Monoclinic Li2Pb2S3 from first principles

Li2Pb2S3 was modelled from Na2Pb2S3 (C2/m) by replacing Na by Li.

Method
Structure relaxed by HSE06 in our DFT code. Also run on that structure: LAK (VASP). Relaxed separately: r2SCAN (our DFT code) and the machine-learned potential PET-MAD-S 1.6.

Computing times, on virtual CPUs of a shared AMD EPYC server
Method | k-points | One run
HSE06 (our DFT code) | 4×4×3 | 51 s on 1 CPU
r2SCAN (our DFT code) | 6×6×4 | 41 s on 1 CPU
LAK (VASP) | 6×6×4 | not given
DD-r2SCANH+SOC (our DFT code) | 4×4×2 | 2.5 min on 2 CPUs
PET-MAD-S 1.6 | n/a | under 1 s on 1 CPU
One run is the wall time to compute the 7-atom cell from scratch, at fixed geometry with those k-points, plus any analysis of its bands, orbitals and charges, which differs between methods. One run of DD-r2SCANH+SOC (our DFT code) leaves out the run for its permittivity. Semilocal runs correct the energies, forces and stresses of HSE06 (our DFT code) for a coarse k-mesh, and a single run's time leaves them out.

The cell's proportions changed by 26% as it relaxed. Spin-orbit coupling is left out of the properties listed below, though the crystal holds Pb. The formation energy's elemental references include the S8 molecule. The HSE06 k-mesh is coarse, which can put its gap about 0.05 eV off.

Structure
The crystal is monoclinic (C2/m). Its primitive cell in fractional coordinates:
a, b, c = 7.146, 7.146, 6.597 Å; α, β, γ = 118.57°, 118.57°, 33.85°
Li 0.19 0.19 0.3253
Li 0.81 0.81 0.6747
S 0 0 0
S 0.225 0.225 0.7286
S 0.775 0.775 0.2714
Pb 0.4041 0.4041 0.1602
Pb 0.5959 0.5959 0.8398

Pb has 5 S at 2.67 to 3.05 Å.

Properties
Property | HSE06 | r2SCAN | PET-MAD-S 1.6 | LAK
Band gap (eV) | 1.46 | 1.07 | n/a | 1.25
Formation energy (eV/atom) | −0.929 | −1.022 | −1.043 | n/a
Volume per atom (Å³) | 23.21 | 23.05 | 23.28 | n/a
Bulk modulus (GPa) | 28 | 29 | 28 | n/a
Harmonic-mean electron mass (m_e) | n/a | 0.289 | n/a | n/a
Harmonic-mean hole mass (m_e) | n/a | 0.66 | n/a | n/a

In HSE06 the gap is indirect. Local-orbital LDA in the program SIESTA disagrees on the band gap, giving 0.35 eV. WC in the program GPAW disagrees on the band gap, giving 0.52 eV.

Stability
At 0 K, PBEsol in our DFT code finds no imaginary vibration at the zone centre.